Relaxed structures: WMoRuNi

In WMoRuNi, a fraction x of the Mo atoms was replaced by Nb. Every composition used one cell of 12 atoms with 3 of these sites, and the atoms and the lattice relaxed.

WMoRuNi (P-1), relaxed in r2SCAN (our DFT code):
{"group": "P-1", "cell": {"a": 3.801, "b": 3.803, "c": 3.818, "alpha": 90.01, "beta": 90.0, "gamma": 90.02}, "sites": [["Mo", "1e", 0.5, 0.5, 0], ["Ni", "1g", 0, 0.5, 0.5], ["Ru", "1f", 0.5, 0, 0.5], ["W", "1a", 0, 0, 0]]}

WMoRuNi (started in P-1), relaxed in PBEsol (our DFT code):
{"group": "Pmmm", "cell": {"a": 3.785, "b": 3.786, "c": 3.801}, "sites": [["Mo", "1f", 0.5, 0.5, 0], ["Ni", "1g", 0, 0.5, 0.5], ["Ru", "1d", 0.5, 0, 0.5], ["W", "1a", 0, 0, 0]]}

WMoRuNi (P-1), relaxed in BEEF-vdW (VASP):
{"group": "P-1", "cell": {"a": 3.834, "b": 3.838, "c": 3.855, "alpha": 90.01, "beta": 90.01, "gamma": 90.01}, "sites": [["Mo", "1e", 0.5, 0.5, 0], ["Ni", "1g", 0, 0.5, 0.5], ["Ru", "1f", 0.5, 0, 0.5], ["W", "1a", 0, 0, 0]]}

WMoRuNi (P-1), relaxed in r2SCAN+rVV10 (our DFT code):
{"group": "P-1", "cell": {"a": 3.792, "b": 3.793, "c": 3.808, "alpha": 90.01, "beta": 90.0, "gamma": 90.02}, "sites": [["Mo", "1e", 0.5, 0.5, 0], ["Ni", "1g", 0, 0.5, 0.5], ["Ru", "1f", 0.5, 0, 0.5], ["W", "1a", 0, 0, 0]]}

WMoRuNi (P-1), relaxed in HSE06 (our DFT code):
{"group": "P-1", "cell": {"a": 3.781, "b": 3.786, "c": 3.807, "alpha": 89.99, "beta": 89.98, "gamma": 89.97}, "sites": [["Mo", "1e", 0.5, 0.5, 0], ["Ni", "1f", 0.5, 0, 0.5], ["Ru", "1g", 0, 0.5, 0.5], ["W", "1a", 0, 0, 0]]}

W3NbMo2Ru3Ni3 (P-1), relaxed in PBEsol (our DFT code):
{"group": "P-1", "cell": {"a": 5.377, "b": 5.379, "c": 6.594, "alpha": 89.72, "beta": 89.76, "gamma": 60.17}, "sites": [["Mo", "2i", 0.1652, 0.1704, 0.33], ["Nb", "1e", 0.5, 0.5, 0], ["Ni", "1c", 0, 0.5, 0], ["Ni", "2i", 0.3317, 0.8333, 0.6642], ["Ru", "1d", 0.5, 0, 0], ["Ru", "2i", 0.1642, 0.6702, 0.3365], ["W", "1a", 0, 0, 0], ["W", "2i", 0.3313, 0.3269, 0.6599]]}

W3NbMo2Ru3Ni3 (P-1), relaxed in BEEF-vdW (VASP):
{"group": "P-1", "cell": {"a": 5.45, "b": 5.455, "c": 6.684, "alpha": 89.72, "beta": 89.82, "gamma": 60.14}, "sites": [["Mo", "2i", 0.1654, 0.1701, 0.3301], ["Nb", "1e", 0.5, 0.5, 0], ["Ni", "1c", 0, 0.5, 0], ["Ni", "2i", 0.3318, 0.8328, 0.6645], ["Ru", "1d", 0.5, 0, 0], ["Ru", "2i", 0.1644, 0.6701, 0.3363], ["W", "1a", 0, 0, 0], ["W", "2i", 0.3309, 0.3269, 0.6598]]}

W3NbMo2Ru3Ni3 (P-1), relaxed in r2SCAN+rVV10 (our DFT code):
{"group": "P-1", "cell": {"a": 5.388, "b": 5.39, "c": 6.608, "alpha": 89.69, "beta": 89.74, "gamma": 60.16}, "sites": [["Mo", "2i", 0.1652, 0.1706, 0.3301], ["Nb", "1e", 0.5, 0.5, 0], ["Ni", "1c", 0, 0.5, 0], ["Ni", "2i", 0.3316, 0.8329, 0.6643], ["Ru", "1d", 0.5, 0, 0], ["Ru", "2i", 0.1643, 0.6703, 0.3365], ["W", "1a", 0, 0, 0], ["W", "2i", 0.3312, 0.3263, 0.6596]]}

W3NbMo2Ru3Ni3 (P-1), relaxed in HSE06 (our DFT code):
{"group": "P-1", "cell": {"a": 5.381, "b": 5.383, "c": 6.603, "alpha": 89.72, "beta": 89.74, "gamma": 60.07}, "sites": [["Mo", "2i", 0.1712, 0.1657, 0.3307], ["Nb", "1e", 0.5, 0.5, 0], ["Ni", "1d", 0.5, 0, 0], ["Ni", "2i", 0.1682, 0.6687, 0.335], ["Ru", "1c", 0, 0.5, 0], ["Ru", "2i", 0.3294, 0.8358, 0.6635], ["W", "1a", 0, 0, 0], ["W", "2i", 0.3251, 0.3303, 0.658]]}

W3Nb2MoRu3Ni3 (P-1), relaxed in PBEsol (our DFT code):
{"group": "P-1", "cell": {"a": 5.386, "b": 5.399, "c": 6.622, "alpha": 89.19, "beta": 89.44, "gamma": 60.42}, "sites": [["Mo", "1e", 0.5, 0.5, 0], ["Nb", "2i", 0.1672, 0.162, 0.3351], ["Ni", "1c", 0, 0.5, 0], ["Ni", "2i", 0.3352, 0.8336, 0.6693], ["Ru", "1d", 0.5, 0, 0], ["Ru", "2i", 0.1684, 0.6625, 0.331], ["W", "1a", 0, 0, 0], ["W", "2i", 0.3354, 0.3395, 0.6733]]}

W3Nb2MoRu3Ni3 (P-1), relaxed in r2SCAN+rVV10 (our DFT code):
{"group": "P-1", "cell": {"a": 5.396, "b": 5.41, "c": 6.639, "alpha": 89.09, "beta": 89.36, "gamma": 60.45}, "sites": [["Mo", "1e", 0.5, 0.5, 0], ["Nb", "2i", 0.1671, 0.1613, 0.3346], ["Ni", "1c", 0, 0.5, 0], ["Ni", "2i", 0.3354, 0.8342, 0.669], ["Ru", "1d", 0.5, 0, 0], ["Ru", "2i", 0.168, 0.6618, 0.3313], ["W", "1a", 0, 0, 0], ["W", "2i", 0.3358, 0.3402, 0.6738]]}

W3Nb2MoRu3Ni3 (P-1), relaxed in HSE06 (our DFT code):
{"group": "P-1", "cell": {"a": 5.386, "b": 5.405, "c": 6.633, "alpha": 88.9, "beta": 89.24, "gamma": 60.45}, "sites": [["Mo", "1e", 0.5, 0.5, 0], ["Nb", "2i", 0.1659, 0.1591, 0.3325], ["Ni", "1c", 0, 0.5, 0], ["Ni", "2i", 0.3366, 0.8356, 0.6677], ["Ru", "1d", 0.5, 0, 0], ["Ru", "2i", 0.1668, 0.6602, 0.3326], ["W", "1a", 0, 0, 0], ["W", "2i", 0.3377, 0.3412, 0.6757]]}
